Crystal record: HfZr2SnS8 (I-4)

This crystal was modelled from ZrO2 (P42/nmc) by replacing 50% of the Zr by Hf in an ordered pattern, then replacing 50% of the Hf by Sn in an ordered pattern, then replacing O by S.

PBEsol: plane-wave DFT (GPAW), gave the structure
HSE06@PBE: hybrid DFT (GPAW), at the PBEsol geometry
MACE-MPA-0: machine-learned potential, relaxed for itself

Computing times, on virtual CPUs of a shared server
Method | k-points | One run
PBEsol (GPAW) | 5×5×5 | 5.6 min on 8 CPUs
r2SCAN (VASP) | 5×5×5 | not given
HSE06@PBE (GPAW) | 3×3×3 | 7.6 min on 6 CPUs
MACE-MPA-0 | n/a | under 1 s on 1 CPU
One run is the wall time to compute the 12-atom cell from scratch, at fixed geometry with those k-points, plus any analysis of its bands, orbitals and charges, which differs between methods.

A machine-learned potential finds that this structure, once disturbed, distorts and gains at least 58 meV per atom. The HSE06@PBE k-mesh misses a band edge, which was reached by a step of 0.21 eV along the PBEsol bands. The formation energy's elemental references include the S8 molecule.

The crystal is tetragonal (I-4). Its primitive cell in extended XYZ format, in Å:
12
Lattice="-4.3535 4.3535 0 -4.3535 -4.3535 0 4.3535 0 6.4196" pbc="T T T"
S -4.342 -1.729 2.034
S -4.365 1.729 2.034
S -0.002 2.315 5.117
S 0.002 -2.315 5.117
S 1.729 0.011 4.386
S -1.729 -0.011 4.386
S -6.669 -0.002 1.303
S -2.038 0.002 1.303
Sn 0 0 0
Zr -4.353 0 0
Zr -2.177 2.177 3.21
Hf -2.177 -2.177 3.21

At 0 K, MACE-MPA-0 finds almost no stiffness against one strain.

Property | Method and value
Band gap (eV) | PBEsol gives 0.84, HSE06@PBE gives 1.90
Formation energy (eV/atom) | PBEsol gives −1.194, MACE-MPA-0 gives −1.083
Volume per atom (Å³) | PBEsol gives 20.28, MACE-MPA-0 gives 20.98

In PBEsol the gap is indirect; the valence edge is mainly S p.